Computed properties of Ba2IrPtIn4 (Amm2)

The starting structure is a calculated one from the Open Quantum Materials Database.

How was it computed?
r2SCAN: meta-GGA DFT (VASP), gave the structure
PBEsol: plane-wave DFT (VASP), relaxed for itself
PET-OMat-S: machine-learned potential, relaxed for itself

Computing times, on virtual CPUs of a shared Intel Xeon server
Method | k-points | One run
r2SCAN (VASP) | 4×8×8 | not given
r2SCAN (GPAW) | 4×8×8 | 6.3 min on 8 CPUs
PBEsol (VASP) | 4×8×8 | not given
PET-OMat-S | n/a | under 1 s on 1 CPU
One run is the wall time to compute the 8-atom cell from scratch, at fixed geometry with those k-points, plus any analysis of its bands, orbitals and charges, which differs between methods.

The density of states is a broadened average over interpolated bands, and can be 20% or more from the value at the Fermi level itself.

Where are the atoms?
The crystal is orthorhombic (Amm2). Its primitive cell in JSON:
{"lattice_angstrom": [[0.0, 0.0, 8.1052], [2.2574, 5.8272, 0.0], [-2.2574, 5.8272, 0.0]], "species": ["In", "In", "In", "In", "Ba", "Ba", "Ir", "Pt"], "fractional": [[0.1906, 0.7219, 0.7219], [0.8094, 0.7219, 0.7219], [0.303, 0.3888, 0.3888], [0.697, 0.3888, 0.3888], [0.0, 0.0042, 0.0042], [0.5, 0.1066, 0.1066], [0.0, 0.2744, 0.2744], [0.5, 0.8324, 0.8324]]}

What does the calculation predict?
Property | r2SCAN | PBEsol | PET-OMat-S
Formation energy (eV/atom) | −0.651 | −0.539 | −0.510
Volume per atom (Å³) | 26.65 | 25.40 | 27.53
Bulk modulus (GPa) | n/a | n/a | 47
Density of states at E_F (states/eV per atom) | 0.39 | 0.39 | n/a

It has no band gap in r2SCAN. With 6×11×11 k-points in place of 4×8×8, r2SCAN gives a density of states at E_F of 0.43 states/eV per atom.

What is known of its stability?
At 0 K, PET-OMat-S finds no imaginary vibration in a supercell of 64 atoms.